La4Ni6Rh2SiGe7 (I-42m)

This crystal was modelled from La2Ni3PtGe4 (P-4m2) by replacing 12.5% of the Ge by Si in an ordered pattern, then replacing Pt by Rh.

The geometry is from r2SCAN (500 eV cutoff) under symmetry constraints. Values from PBEsol and the machine-learned potential SevenNet-0 follow a separate relaxation.

Computing times, on virtual CPUs of a shared AMD EPYC server
Method | k-points | One run
r2SCAN | 5×5×5 | 3.2 min on 1 CPU
PBEsol | 5×5×5 | 1.7 min on 1 CPU
SevenNet-0 | n/a | under 1 s on 1 CPU
One run is the wall time to compute the 20-atom cell from scratch, at fixed geometry with those k-points, plus any analysis of its bands, orbitals and charges, which differs between methods.

The properties listed below are for a state with no moment on Ni. The density of states is a broadened average over interpolated bands, and can be 20% or more from the value at the Fermi level itself.

The crystal is tetragonal (I-42m). Its primitive cell in extended XYZ format, in Å:
20
Lattice="-4.1785 4.1785 0 -4.1785 -4.1785 0 4.1785 0 9.8935" pbc="T T T"
Ni 0 0 0
Ni -4.178 0 0
Ni 0.046 2.089 6.12
Ni -0.046 -2.089 6.12
Ni -6.268 0.046 3.773
Ni -2.089 -0.046 3.773
Si -2.089 -2.089 4.947
Ge -2.089 2.089 4.947
Ge 0 0 4.947
Ge -4.178 0 4.947
Ge 0.004 2.089 8.583
Ge -0.004 -2.089 8.583
Ge -6.268 0.004 1.31
Ge -2.089 -0.004 1.31
La -4.176 -2.089 2.544
La -4.181 2.089 2.544
La 2.089 0.003 7.349
La -2.089 -0.003 7.349
Rh -2.089 2.089 9.887
Rh -2.089 2.089 0.006

At 0 K, PBEsol finds no imaginary vibration at the zone centre.

Property | r2SCAN | PBEsol | SevenNet-0
Formation energy (eV/atom) | −0.772 | −0.795 | −0.792
Volume per atom (Å³) | 17.27 | 16.85 | 17.56
Bulk modulus (GPa) | 125 | 131 | 117
Density of states within 0.4 eV of E_F (states/eV per atom) | 0.58 | 0.61 | n/a
Shear modulus (GPa) | 51 | 52 | 33
Debye temperature from elasticity (K) | 327 | 330 | 264

It has no band gap in r2SCAN.